Relaxed structures: CuHfNS

Films of CuHfNS with (11-20) faces were cut to different thicknesses. Each has the bulk's composition, and bare surfaces. Indices refer to the conventional cell of the ordered crystal (R-3m). The in-plane lattice was held at the bulk's, and all atoms relaxed.

CuHfNS (R-3m), relaxed in r2SCAN+D3(BJ)-ATM:
{"group": "R-3m", "cell": {"a": 3.624, "c": 29.282}, "sites": [["Cu", "6c", 0, 0, 0.1908], ["Hf", "6c", 0, 0, 0.3771], ["N", "6c", 0, 0, 0.3041], ["S", "6c", 0, 0, 0.1084]]}

The (11-20) surface of CuHfNS (R-3m), 3.6 Å film, relaxed in r2SCAN:
16
Lattice="10.0215 0.0117 0 -1.325 6.1533 0 0 0 14.8068" pbc="T T F"
S 6.426 2.281 6.203
S 2.271 3.884 6.203
N 0.529 1.215 6.445
N 8.167 4.95 6.445
Hf 8.603 0.693 6.763
Hf 0.093 5.472 6.763
Cu 3.547 2.212 7.071
Cu 5.15 3.953 7.071
Cu 5.812 0.876 7.736
Cu 2.884 5.289 7.736
Hf 0.756 2.396 8.044
Hf 7.941 3.769 8.044
N 8.83 1.874 8.362
N -0.133 4.291 8.362
S 2.934 0.807 8.604
S 5.763 5.358 8.604

The (11-20) surface of CuHfNS (R-3m), 3.6 Å film, relaxed in PBEsol:
16
Lattice="9.9114 0.0001 0 -1.3175 6.1186 0 0 0 14.8068" pbc="T T F"
S 6.335 2.306 6.215
S 2.259 3.813 6.215
N 0.53 1.208 6.441
N 8.064 4.911 6.441
Hf 8.491 0.683 6.763
Hf 0.102 5.436 6.763
Cu 3.54 2.157 7.077
Cu 5.054 3.962 7.077
Cu 5.713 0.902 7.73
Cu 2.881 5.216 7.73
Hf 0.761 2.377 8.043
Hf 7.833 3.742 8.043
N 8.723 1.851 8.365
N -0.129 4.267 8.365
S 2.918 0.753 8.592
S 5.676 5.365 8.592

The (11-20) surface of CuHfNS (R-3m), 3.6 Å film, relaxed in r2SCAN+D3(BJ)-ATM:
16
Lattice="9.9803 0.0069 0 -1.3225 6.1417 0 0 0 14.8068" pbc="T T F"
S 6.387 2.277 6.204
S 2.271 3.872 6.204
N 0.529 1.214 6.444
N 8.129 4.935 6.444
Hf 8.561 0.688 6.762
Hf 0.096 5.461 6.762
Cu 3.548 2.189 7.058
Cu 5.11 3.959 7.058
Cu 5.771 0.888 7.749
Cu 2.887 5.26 7.749
Hf 0.758 2.39 8.045
Hf 7.9 3.758 8.045
N 8.79 1.864 8.363
N -0.132 4.284 8.363
S 2.932 0.801 8.603
S 5.726 5.348 8.603

The (11-20) surface of CuHfNS (R-3m), 3.6 Å film, relaxed in HSE06:
16
Lattice="10.0302 0.0072 0 -1.3289 6.1716 0 0 0 14.8068" pbc="T T F"
S 6.449 2.222 6.192
S 2.252 3.957 6.192
N 0.529 1.217 6.447
N 8.172 4.962 6.447
Hf 8.618 0.684 6.768
Hf 0.083 5.494 6.768
Cu 3.497 2.229 6.991
Cu 5.204 3.95 6.991
Cu 5.868 0.864 7.815
Cu 2.833 5.315 7.815
Hf 0.747 2.409 8.038
Hf 7.954 3.77 8.038
N 8.837 1.876 8.36
N -0.136 4.302 8.36
S 2.917 0.871 8.615
S 5.784 5.308 8.615

The (11-20) surface of CuHfNS (R-3m), 5.4 Å film, relaxed in r2SCAN:
24
Lattice="10.0215 0.0117 0 -1.325 6.1533 0 0 0 16.6136" pbc="T T F"
S 6.353 1.745 6.001
S 2.344 4.42 6.001
Hf 8.619 0.692 6.62
N 0.578 1.206 6.557
N 8.118 4.959 6.557
Hf 0.077 5.473 6.62
Cu 3.144 2.638 6.909
Cu 5.552 3.527 6.909
S 3.273 0.916 8.307
Cu 5.777 1.331 8.307
N 8.681 1.852 8.307
Hf 0.767 2.31 8.307
Hf 7.93 3.855 8.307
N 0.016 4.313 8.307
Cu 2.92 4.834 8.307
S 5.423 5.249 8.307
Cu 3.144 2.638 9.705
Cu 5.552 3.527 9.705
Hf 8.619 0.692 9.994
Hf 0.077 5.473 9.994
N 0.578 1.206 10.057
N 8.118 4.959 10.057
S 6.353 1.745 10.612
S 2.344 4.42 10.612

The (11-20) surface of CuHfNS (R-3m), 5.4 Å film, relaxed in PBEsol:
24
Lattice="9.9114 0.0001 0 -1.3175 6.1186 0 0 0 16.6136" pbc="T T F"
S 6.261 1.924 6.105
S 2.333 4.195 6.105
Hf 8.523 0.701 6.633
N 0.591 1.191 6.565
N 8.003 4.927 6.565
Hf 0.071 5.418 6.633
Cu 3.241 2.42 6.946
Cu 5.352 3.699 6.946
S 3.232 0.688 8.307
Cu 5.595 1.469 8.307
N 8.613 1.846 8.307
Hf 0.802 2.316 8.307
Hf 7.791 3.803 8.307
N -0.019 4.273 8.307
Cu 2.999 4.649 8.307
S 5.362 5.431 8.307
Cu 3.241 2.42 9.667
Cu 5.352 3.699 9.667
Hf 8.523 0.701 9.98
N 0.591 1.191 10.048
N 8.003 4.927 10.048
Hf 0.071 5.418 9.98
S 6.261 1.924 10.508
S 2.333 4.195 10.508

The (11-20) surface of CuHfNS (R-3m), 5.4 Å film, relaxed in r2SCAN+D3(BJ)-ATM:
24
Lattice="9.9803 0.0069 0 -1.3225 6.1417 0 0 0 16.6136" pbc="T T F"
S 6.309 1.754 6.011
S 2.348 4.394 6.011
Hf 8.577 0.686 6.621
N 0.577 1.206 6.556
N 8.08 4.943 6.556
Hf 0.081 5.463 6.621
Cu 3.145 2.606 6.91
Cu 5.513 3.543 6.91
S 3.257 0.883 8.307
Cu 5.729 1.344 8.307
N 8.642 1.845 8.307
Hf 0.767 2.307 8.307
Hf 7.89 3.841 8.307
N 0.016 4.303 8.307
Cu 2.929 4.804 8.307
S 5.401 5.265 8.307
Cu 3.145 2.606 9.703
Cu 5.513 3.543 9.703
Hf 8.577 0.686 9.992
Hf 0.081 5.463 9.992
N 0.577 1.206 10.058
N 8.08 4.943 10.058
S 6.309 1.754 10.603
S 2.348 4.394 10.603

The (11-20) surface of CuHfNS (R-3m), 5.4 Å film, relaxed in HSE06:
24
Lattice="10.0302 0.0072 0 -1.3289 6.1716 0 0 0 16.6136" pbc="T T F"
S 6.383 1.741 5.994
S 2.318 4.438 5.994
Hf 8.634 0.693 6.623
N 0.583 1.204 6.558
N 8.118 4.975 6.558
Hf 0.067 5.486 6.623
Cu 3.114 2.584 6.779
Cu 5.587 3.595 6.779
S 3.251 0.959 8.307
Cu 5.818 1.34 8.307
N 8.701 1.86 8.307
Hf 0.771 2.315 8.307
Hf 7.931 3.864 8.307
N 0 4.319 8.307
Cu 2.883 4.839 8.307
S 5.451 5.22 8.307
Cu 3.114 2.584 9.835
Cu 5.587 3.595 9.835
Hf 8.634 0.693 9.99
Hf 0.067 5.486 9.99
N 0.583 1.204 10.056
N 8.118 4.975 10.056
S 6.383 1.741 10.619
S 2.318 4.438 10.619

The (11-20) surface of CuHfNS (R-3m), 7.2 Å film, relaxed in r2SCAN:
32
Lattice="10.0215 0.0117 0 -1.325 6.1533 0 0 0 18.4204" pbc="T T F"
S 6.673 2.093 5.715
S 2.023 4.072 5.715
N 0.538 1.201 6.582
N 8.159 4.964 6.582
Hf 8.588 0.697 6.697
Cu 3.207 2.521 6.736
Cu 5.489 3.644 6.736
Hf 0.109 5.468 6.697
Cu 5.331 1.183 7.22
Cu 3.366 4.982 7.22
S 3.277 0.799 8.136
S 5.419 5.366 8.136
Hf 0.797 2.327 8.234
Hf 7.9 3.838 8.234
N 8.666 1.87 8.397
N 0.03 4.295 8.397
N 0.693 1.218 10.024
N 8.004 4.947 10.024
Hf 8.562 0.761 10.186
Hf 0.135 5.404 10.186
S 6.082 2.289 10.285
S 2.615 3.876 10.285
Cu 4.028 1.905 11.2
Cu 4.668 4.26 11.2
Cu 6.152 0.567 11.685
Hf 0.771 2.391 11.724
Hf 7.925 3.774 11.724
Cu 2.545 5.598 11.685
N 8.821 1.887 11.838
N -0.125 4.278 11.838
S 2.686 0.995 12.706
S 6.011 5.17 12.706

The (11-20) surface of CuHfNS (R-3m), 7.2 Å film, relaxed in PBEsol:
32
Lattice="9.9114 0.0001 0 -1.3175 6.1186 0 0 0 18.4204" pbc="T T F"
S 6.559 2.141 5.85
S 2.035 3.978 5.85
N 0.542 1.195 6.582
N 8.052 4.924 6.582
Hf 8.488 0.687 6.719
Hf 0.106 5.432 6.719
Cu 3.23 2.451 6.858
Cu 5.363 3.667 6.858
Cu 5.352 1.168 7.427
Cu 3.242 4.951 7.427
Hf 0.797 2.329 8.235
Hf 7.797 3.789 8.235
S 3.245 0.739 8.25
S 5.349 5.38 8.25
N 8.581 1.845 8.405
N 0.013 4.274 8.405
N 0.672 1.215 10.015
N 7.922 4.904 10.015
Hf 8.456 0.73 10.185
S 6.008 2.32 10.17
S 2.586 3.798 10.17
Hf 0.138 5.389 10.185
Cu 3.901 1.892 10.993
Cu 4.693 4.227 10.993
Cu 6.022 0.608 11.563
Cu 2.572 5.511 11.563
Hf 0.765 2.373 11.701
Hf 7.829 3.746 11.701
N 8.71 1.865 11.838
N -0.117 4.254 11.838
S 2.693 0.918 12.57
S 5.901 5.2 12.57

The (11-20) surface of CuHfNS (R-3m), 7.2 Å film, relaxed in r2SCAN+D3(BJ)-ATM:
32
Lattice="9.9803 0.0069 0 -1.3225 6.1417 0 0 0 18.4204" pbc="T T F"
S 6.62 2.102 5.771
S 2.038 4.047 5.771
N 0.543 1.199 6.583
N 8.115 4.949 6.583
Hf 8.553 0.694 6.703
Hf 0.105 5.454 6.703
Cu 3.218 2.497 6.788
Cu 5.44 3.652 6.788
Cu 5.335 1.18 7.325
Cu 3.323 4.969 7.325
S 3.258 0.776 8.193
Hf 0.798 2.329 8.238
Hf 7.86 3.82 8.238
S 5.4 5.373 8.193
N 8.636 1.861 8.397
N 0.021 4.287 8.397
N 0.683 1.216 10.023
N 7.975 4.932 10.023
Hf 8.521 0.749 10.183
S 6.061 2.302 10.228
S 2.596 3.847 10.228
Hf 0.137 5.4 10.183
Cu 3.984 1.898 11.096
Cu 4.673 4.25 11.096
Cu 6.101 0.581 11.633
Cu 2.556 5.568 11.633
Hf 0.766 2.384 11.718
Hf 7.891 3.765 11.718
N 8.776 1.878 11.837
N -0.119 4.27 11.837
S 2.699 0.976 12.649
S 5.958 5.173 12.649

The (11-20) surface of CuHfNS (R-3m), 9.0 Å film, relaxed in r2SCAN:
40
Lattice="10.0215 0.0117 0 -1.325 6.1533 0 0 0 20.2272" pbc="T T F"
S 6.684 2.064 5.673
S 2.012 4.101 5.673
N 0.617 1.186 6.629
N 8.08 4.979 6.629
Hf 8.654 0.747 6.678
Cu 3.169 2.51 6.67
Cu 5.527 3.655 6.67
Hf 0.043 5.418 6.678
Cu 5.321 1.197 7.169
Cu 3.375 4.968 7.169
S 3.314 0.811 8.141
S 5.383 5.354 8.141
Hf 0.85 2.339 8.344
Hf 7.847 3.826 8.344
N 8.729 1.878 8.382
N -0.032 4.287 8.382
Hf 8.521 0.774 10.114
N 0.677 1.175 10.114
Cu 4.061 1.803 10.114
S 6.269 2.399 10.114
S 2.428 3.766 10.114
Cu 4.635 4.362 10.114
N 8.02 4.99 10.114
Hf 0.176 5.391 10.114
N 8.729 1.878 11.845
N -0.032 4.287 11.845
Hf 0.85 2.339 11.883
Hf 7.847 3.826 11.883
S 3.314 0.811 12.086
S 5.383 5.354 12.086
Cu 5.321 1.197 13.059
Cu 3.375 4.968 13.059
Hf 8.654 0.747 13.549
Hf 0.043 5.418 13.549
N 0.617 1.186 13.598
Cu 3.169 2.51 13.557
Cu 5.527 3.655 13.557
N 8.08 4.979 13.598
S 6.684 2.064 14.554
S 2.012 4.101 14.554

The (11-20) surface of CuHfNS (R-3m), 9.0 Å film, relaxed in PBEsol:
40
Lattice="9.9114 0.0001 0 -1.3175 6.1186 0 0 0 20.2272" pbc="T T F"
S 6.575 2.114 5.787
S 2.019 4.005 5.787
N 0.61 1.182 6.632
N 7.984 4.937 6.632
Hf 8.543 0.732 6.699
Hf 0.051 5.386 6.699
Cu 3.197 2.45 6.773
Cu 5.397 3.668 6.773
Cu 5.347 1.181 7.359
Cu 3.247 4.938 7.359
S 3.27 0.737 8.195
S 5.324 5.382 8.195
Hf 0.844 2.33 8.341
Hf 7.75 3.789 8.341
N 8.629 1.858 8.394
N -0.035 4.261 8.394
Hf 8.423 0.743 10.114
N 0.667 1.178 10.114
Cu 3.962 1.816 10.114
S 6.169 2.375 10.114
S 2.425 3.744 10.114
Cu 4.632 4.303 10.114
N 7.927 4.94 10.114
Hf 0.171 5.376 10.114
N 8.629 1.858 11.833
N -0.035 4.261 11.833
Hf 0.844 2.33 11.886
Hf 7.75 3.789 11.886
S 3.27 0.737 12.032
S 5.324 5.382 12.032
Cu 5.347 1.181 12.868
Cu 3.247 4.938 12.868
Hf 8.543 0.732 13.528
Cu 3.197 2.45 13.454
Cu 5.397 3.668 13.454
Hf 0.051 5.386 13.528
N 0.61 1.182 13.595
N 7.984 4.937 13.595
S 6.575 2.114 14.44
S 2.019 4.005 14.44

The (11-20) surface of CuHfNS (R-3m), 9.0 Å film, relaxed in r2SCAN+D3(BJ)-ATM:
40
Lattice="9.9803 0.0069 0 -1.3225 6.1417 0 0 0 20.2272" pbc="T T F"
S 6.637 2.067 5.704
S 2.021 4.081 5.704
N 0.615 1.185 6.631
N 8.043 4.964 6.631
Hf 8.612 0.741 6.683
Cu 3.176 2.492 6.699
Cu 5.482 3.656 6.699
Hf 0.046 5.407 6.683
Cu 5.325 1.193 7.246
Cu 3.332 4.955 7.246
S 3.291 0.787 8.162
S 5.367 5.362 8.162
Hf 0.846 2.335 8.346
Hf 7.811 3.814 8.346
N 8.689 1.87 8.386
N -0.032 4.278 8.386
Hf 8.477 0.761 10.114
N 0.671 1.175 10.114
Cu 4.03 1.807 10.114
S 6.232 2.389 10.114
S 2.426 3.76 10.114
Cu 4.628 4.341 10.114
N 7.986 4.974 10.114
Hf 0.18 5.388 10.114
N 8.689 1.87 11.841
N -0.032 4.278 11.841
Hf 0.846 2.335 11.881
Hf 7.811 3.814 11.881
S 3.291 0.787 12.065
S 5.367 5.362 12.065
Cu 5.325 1.193 12.981
Cu 3.332 4.955 12.981
Hf 8.612 0.741 13.544
Cu 3.176 2.492 13.529
Cu 5.482 3.656 13.529
Hf 0.046 5.407 13.544
N 0.615 1.185 13.596
N 8.043 4.964 13.596
S 6.637 2.067 14.523
S 2.021 4.081 14.523
